VTi2S3Se3 (P3m1)

VTi2S3Se3 was built from VPt2S3Se3 (P3m1; itself made from PtSe2 by substitution) by replacing Pt by Ti.

We optimised the atoms and lattice with plane-wave rVV10 in our DFT code, keeping the symmetry. We then ran the hybrid HISS (our DFT code) and TASK (VASP) on the result.

Computing times, on virtual CPUs of a shared AMD EPYC server
Method | k-points | One run
rVV10 (our DFT code) | 9×9×2 | 67 s on 1 CPU
TASK (VASP) | 9×9×2 | not given
HISS (our DFT code) | 5×5×1 | 87 s on 2 CPUs
PBEsol+DMFT (w2dynamics) | 12×12×2 | not given
One run is the wall time to compute the 9-atom cell from scratch, at fixed geometry with those k-points, plus any analysis of its bands, orbitals and charges, which differs between methods. DMFT's k-points and times are for primitive cells, which can have fewer atoms, and one run covers its bands and all the iterations of its loop.

The formation energy's elemental references include the S8 molecule. HISS is a doubly range-separated hybrid on PBE, with exact exchange only at middle range. TASK is a meta-GGA for band gaps, whose exchange depends strongly on the kinetic energy density, with LDA correlation. Bulk VTi2S3Se3 was computed with parallel spins. At its relaxed geometry under rVV10, the lower of two antiparallel starts ends within 15 meV per magnetic atom, so the true order is left open. The geometry comes from the rVV10 functional, which tends to make lattice constants too large, by up to about 3%.

Formation energy (eV/atom): rVV10 gives −1.116
Spin moment per atom (μB): rVV10 gives 0.09, HISS gives 0.14, TASK gives 0.12
Volume per atom (Å³): rVV10 gives 20.45
Bulk modulus (GPa): rVV10 gives 40

It has no band gap in rVV10, and the states at the Fermi level are mainly V d and Ti d. The hybrid HSE06 in our DFT code has no result, as its electronic state failed the program's own checks. The hybrid HSE06 in the program VASP has no result, as it failed a test of convergence. Dynamical mean-field theory (PBEsol+DMFT in w2dynamics; U = 3.7 eV and J = 0.57 eV on Ti d; U = 4.9 eV and J = 0.64 eV on V d; a static U of 3 eV on S p and 3 eV on Se p) describes the paramagnet at 600 K. Such results depend on U and J, and some true Mott insulators stay metals. The paramagnet is a Fermi liquid. It has a mass enhancement of 1.7 and unscreened d moments of up to 0.7 μB.

At 0 K, rVV10 finds no imaginary vibration at the zone centre.

The crystal is trigonal, P3m1 (No. 156), with a = 3.453 Å, c = 17.827 Å. Its sites are S 1b (1/3, 2/3, 0.0771), 1c (2/3, 1/3, 0.9177), 1b (1/3, 2/3, 0.7562); V 1a (0, 0, 0.3284); Se 1c (2/3, 1/3, 0.2412), 1c (2/3, 1/3, 0.5870), 1b (1/3, 2/3, 0.4156); Ti 1a (0, 0, 0.9972), 1a (0, 0, 0.6797).